AgBSi (P63/mmc)

This crystal was built from AgBC (P63/mmc; itself made from LiBC by substitution) by replacing C by Si.

PBEsol: plane-wave DFT (Quantum ESPRESSO), gave the structure
MACE-MPA-0: machine-learned potential, relaxed for itself
BLYP: plane-wave DFT (VASP), relaxed for itself

Computing times, on virtual CPUs of a shared server
Method | k-points | One run
PBEsol (Quantum ESPRESSO) | 15×15×4 | 1.8 min on 4 CPUs
BLYP (VASP) | 15×15×4 | not given
SCAN (VASP) | 15×15×4 | not given
MACE-MPA-0 | n/a | under 1 s on 1 CPU
One run is the wall time to compute the 6-atom cell from scratch, at fixed geometry with those k-points, plus any analysis of its bands, orbitals and charges, which differs between methods.

The cell's proportions changed by 38% as it relaxed. A machine-learned potential finds that this structure, once disturbed, distorts and gains at least 156 meV per atom. The density of states is a broadened average over interpolated bands, and can be 20% or more from the value at the Fermi level itself. The k-mesh alone can make changes of about 3% in the density of states, so its trend here is hardly resolved.

Formation energy (eV/atom): PBEsol gives 0.386, MACE-MPA-0 gives 0.361, BLYP gives 0.400
Volume per atom (Å³): PBEsol gives 13.73, MACE-MPA-0 gives 14.21, BLYP gives 15.78
Density of states at E_F (states/eV per atom): PBEsol gives 0.15, BLYP gives 0.21

It has no band gap in PBEsol.

At 0 K, MACE-MPA-0 finds it unstable, with imaginary vibration at the zone centre (down to 59i cm⁻¹). In PBEsol it is unstable against its elements.

data_AgBSi
_symmetry_space_group_name_H-M 'P63/mmc'
_symmetry_Int_Tables_number 194
_cell_length_a 3.43
_cell_length_b 3.43
_cell_length_c 8.082
_cell_angle_alpha 90
_cell_angle_beta 90
_cell_angle_gamma 120
loop_
_atom_site_label
_atom_site_fract_x
_atom_site_fract_y
_atom_site_fract_z
B1 0.3333 0.6667 0.25
Si1 0.6667 0.3333 0.25
Ag1 0 0 0